Relaxed structures: Ru2Co2Cu3Al7

Hydrostatic pressure was applied to Ru2Co2Cu3Al7. The atoms and the lattice relaxed at each pressure.

Ru2Co2Cu3Al7 (P4mm), at 3 GPa, spin-polarized, relaxed in PBE (VASP):
{"group": "P4mm", "cell": {"a": 2.95, "c": 20.454}, "sites": [["Al", "1a", 0, 0, 0.1432], ["Al", "1a", 0, 0, 0.2776], ["Al", "1a", 0, 0, 0.4246], ["Al", "1a", 0, 0, 0.5724], ["Al", "1a", 0, 0, 0.7204], ["Al", "1a", 0, 0, 0.8621], ["Al", "1a", 0, 0, 0.9991], ["Co", "1b", 0.5, 0.5, 0.2148], ["Co", "1b", 0.5, 0.5, 0.93], ["Cu", "1b", 0.5, 0.5, 0.3525], ["Cu", "1b", 0.5, 0.5, 0.4983], ["Cu", "1b", 0.5, 0.5, 0.6445], ["Ru", "1b", 0.5, 0.5, 0.0717], ["Ru", "1b", 0.5, 0.5, 0.7886]]}

Ru2Co2Cu3Al7 (P4mm), at 6 GPa, spin-polarized, relaxed in PBE (VASP):
{"group": "P4mm", "cell": {"a": 2.934, "c": 20.323}, "sites": [["Al", "1a", 0, 0, 0.1438], ["Al", "1a", 0, 0, 0.2783], ["Al", "1a", 0, 0, 0.4249], ["Al", "1a", 0, 0, 0.5721], ["Al", "1a", 0, 0, 0.7196], ["Al", "1a", 0, 0, 0.862], ["Al", "1a", 0, 0, 0.999], ["Co", "1b", 0.5, 0.5, 0.2152], ["Co", "1b", 0.5, 0.5, 0.9299], ["Cu", "1b", 0.5, 0.5, 0.3529], ["Cu", "1b", 0.5, 0.5, 0.4983], ["Cu", "1b", 0.5, 0.5, 0.644], ["Ru", "1b", 0.5, 0.5, 0.0719], ["Ru", "1b", 0.5, 0.5, 0.7883]]}

Ru2Co2Cu3Al7 (P4mm), at 9 GPa, spin-polarized, relaxed in PBE (VASP):
{"group": "P4mm", "cell": {"a": 2.919, "c": 20.203}, "sites": [["Al", "1a", 0, 0, 0.1443], ["Al", "1a", 0, 0, 0.2789], ["Al", "1a", 0, 0, 0.4251], ["Al", "1a", 0, 0, 0.5718], ["Al", "1a", 0, 0, 0.7188], ["Al", "1a", 0, 0, 0.8618], ["Al", "1a", 0, 0, 0.9989], ["Co", "1b", 0.5, 0.5, 0.2156], ["Co", "1b", 0.5, 0.5, 0.9299], ["Cu", "1b", 0.5, 0.5, 0.3533], ["Cu", "1b", 0.5, 0.5, 0.4982], ["Cu", "1b", 0.5, 0.5, 0.6435], ["Ru", "1b", 0.5, 0.5, 0.0721], ["Ru", "1b", 0.5, 0.5, 0.7879]]}

Ru2Co2Cu3Al7 (P4mm), at 12 GPa, spin-polarized, relaxed in PBE (VASP):
{"group": "P4mm", "cell": {"a": 2.904, "c": 20.1}, "sites": [["Al", "1a", 0, 0, 0.1446], ["Al", "1a", 0, 0, 0.2795], ["Al", "1a", 0, 0, 0.4252], ["Al", "1a", 0, 0, 0.5716], ["Al", "1a", 0, 0, 0.7182], ["Al", "1a", 0, 0, 0.8617], ["Al", "1a", 0, 0, 0.9987], ["Co", "1b", 0.5, 0.5, 0.2158], ["Co", "1b", 0.5, 0.5, 0.9298], ["Cu", "1b", 0.5, 0.5, 0.3536], ["Cu", "1b", 0.5, 0.5, 0.4982], ["Cu", "1b", 0.5, 0.5, 0.6431], ["Ru", "1b", 0.5, 0.5, 0.0722], ["Ru", "1b", 0.5, 0.5, 0.7876]]}
